Relaxed structures: CaCO3

In CaCO3, a fraction x of the Ca atoms was replaced by Cd. Every composition used one cell of 20 atoms with 4 of these sites, and the atoms and the lattice relaxed.

Ca3CdC4O12 (P-1), relaxed in PBE (VASP):
{"group": "P-1", "cell": {"a": 4.544, "b": 6.659, "c": 8.453, "alpha": 89.87, "beta": 89.95, "gamma": 89.99}, "sites": [["C", "2i", 0.023, 0.366, 0.2462], ["C", "2i", 0.4773, 0.8638, 0.2497], ["Ca", "1a", 0, 0, 0], ["Ca", "1b", 0, 0, 0.5], ["Ca", "1h", 0.5, 0.5, 0.5], ["Cd", "1e", 0.5, 0.5, 0], ["O", "2i", 0.0929, 0.6754, 0.6165], ["O", "2i", 0.1072, 0.6836, 0.8844], ["O", "2i", 0.2261, 0.9545, 0.2503], ["O", "2i", 0.2774, 0.4548, 0.2426], ["O", "2i", 0.397, 0.1804, 0.8842], ["O", "2i", 0.3984, 0.1824, 0.616]]}

CaCdC2O6 (P21/c), relaxed in PBE (VASP):
{"group": "P2_1/c", "cell": {"a": 4.531, "b": 6.674, "c": 9.524, "beta": 118.28}, "sites": [["C", "4e", 0.2706, 0.1344, 0.7459], ["Ca", "2a", 0, 0, 0], ["Cd", "2d", 0.5, 0, 0.5], ["O", "4e", 0.0091, 0.1844, 0.614], ["O", "4e", 0.292, 0.1728, 0.8842], ["O", "4e", 0.4782, 0.5457, 0.7583]]}

CaCd3C4O12 (P-1), relaxed in PBE (VASP):
{"group": "P-1", "cell": {"a": 4.57, "b": 6.619, "c": 8.297, "alpha": 90.1, "beta": 90.14, "gamma": 90.29}, "sites": [["C", "2i", 0.0188, 0.6334, 0.2499], ["C", "2i", 0.4773, 0.137, 0.2458], ["Ca", "1b", 0, 0, 0.5], ["Cd", "1a", 0, 0, 0], ["Cd", "1e", 0.5, 0.5, 0], ["Cd", "1h", 0.5, 0.5, 0.5], ["O", "2i", 0.1032, 0.324, 0.8873], ["O", "2i", 0.1044, 0.3211, 0.6138], ["O", "2i", 0.2226, 0.0493, 0.2429], ["O", "2i", 0.275, 0.5486, 0.2513], ["O", "2i", 0.3929, 0.8157, 0.8881], ["O", "2i", 0.4038, 0.8239, 0.6148]]}

CdCO3 (Pnma), relaxed in r2SCAN (VASP):
{"group": "Pnma", "cell": {"a": 6.469, "b": 8.161, "c": 4.517}, "sites": [["C", "4c", 0.1332, 0.25, 0.4823], ["Cd", "4a", 0, 0, 0], ["O", "4c", 0.0454, 0.25, 0.2259], ["O", "8d", 0.1781, 0.1119, 0.6066]]}

CdCO3 (Pnma), relaxed in PBE (VASP):
{"group": "Pnma", "cell": {"a": 6.587, "b": 8.209, "c": 4.593}, "sites": [["C", "4c", 0.1354, 0.25, 0.4812], ["Cd", "4a", 0, 0, 0], ["O", "4c", 0.0511, 0.25, 0.2252], ["O", "8d", 0.1782, 0.1117, 0.6044]]}
